W3MoN4 (Fdd2)

W3MoN4 was modelled from W3MoN4 (Imm2; itself made from WN by substitution) by rearranging the Mo and W atoms into a pattern of space group Fdd2.

The geometry is from r2SCAN (VASP, 520 eV cutoff) under symmetry constraints. Values from PBEsol (GPAW) and the machine-learned potential PET-OMAD-S follow a separate relaxation.

Computing times, on virtual CPUs of a shared AMD EPYC server
Method | k-points | One run
r2SCAN (VASP) | 6×6×6 | not given
r2SCAN (GPAW) | 6×6×6 | 41 min on 8 CPUs
PBEsol (GPAW) | 6×6×6 | 15 min on 8 CPUs
PET-OMAD-S | n/a | under 1 s on 1 CPU
PBEsol+DMFT (w2dynamics) | 8×8×8 | not given
One run is the wall time to compute the 16-atom cell from scratch, at fixed geometry with those k-points, plus any analysis of its bands, orbitals and charges, which differs between methods. DMFT's k-points and times are for primitive cells, which can have fewer atoms, and one run covers its bands and all the iterations of its loop.

The density of states is a broadened average over interpolated bands, and can be 20% or more from the value at the Fermi level itself. The k-mesh alone can make changes of about 3% in the density of states, so its trend here is hardly resolved.

Property | r2SCAN | PBEsol | PET-OMAD-S
Formation energy (eV/atom) | −0.245 | −0.359 | −0.360
Volume per atom (Å³) | 10.22 | 10.02 | 10.05
Bulk modulus (GPa) | n/a | n/a | 350
Density of states within 0.4 eV of E_F (states/eV per atom) | 0.52 | 0.52 | n/a

It has no band gap in r2SCAN, and the states at the Fermi level are mainly W d and Mo d. Dynamical mean-field theory (PBEsol+DMFT in w2dynamics; U = 3.7 eV and J = 0.53 eV on Mo d; a static U of 6 eV on N p) describes the paramagnet at 600 K. Such results depend on U and J, and some true Mott insulators stay metals. The paramagnet is a Fermi liquid. It has a mass enhancement of 1.0 and no large unscreened d moment.

At 0 K, PET-OMAD-S finds no imaginary vibration at the zone centre. In r2SCAN another ordering, of space group Pmm2, lies 3 meV/atom lower.

The crystal is orthorhombic (Fdd2). Its primitive cell in POSCAR format:
W3MoN4
1.0
-5.7279 0 0.0002
-2.8641 0 4.9604
-1.4319 5.756 -2.4801
N Mo W
8 2 6
Direct
0.2119 0.4576 0.2468
0.7029 0.4637 0.2522
0.7031 0.9636 0.2519
0.2067 0.9628 0.2573
0.4577 0.709 0.7519
0.9575 0.7091 0.7522
0.4516 0.218 0.7573
0.9568 0.2127 0.7468
0.997 0.003 0.0021
0.747 0.753 0.5021
0.4994 0.0023 0.0003
0.4977 0.5037 0.0021
0.9962 0.5055 0.0038
0.2477 0.754 0.5038
0.748 0.2537 0.5003
0.2477 0.2537 0.5021